Relaxed structures: Mg2Si

In Mg2Si, every Si atom was replaced by Ge or Sn. Each began in the structure of Mg2Si, and the atoms and the lattice relaxed within its symmetry.

Mg2Si (Fm-3m), relaxed in optB88-vdW (SIESTA):
{"group": "Fm-3m", "cell": {"a": 6.388}, "sites": [["Mg", "8c", 0.25, 0.25, 0.25], ["Si", "4a", 0, 0, 0]]}

Mg2Sn (Fm-3m), relaxed in optB88-vdW (SIESTA):
{"group": "Fm-3m", "cell": {"a": 6.815}, "sites": [["Mg", "8c", 0.25, 0.25, 0.25], ["Sn", "4a", 0, 0, 0]]}

Mg2Ge (Fm-3m), held on the lattice of Mg2Si, relaxed in optB88-vdW (SIESTA):
{"group": "Fm-3m", "cell": {"a": 6.388}, "sites": [["Ge", "4a", 0, 0, 0], ["Mg", "8c", 0.25, 0.25, 0.25]]}
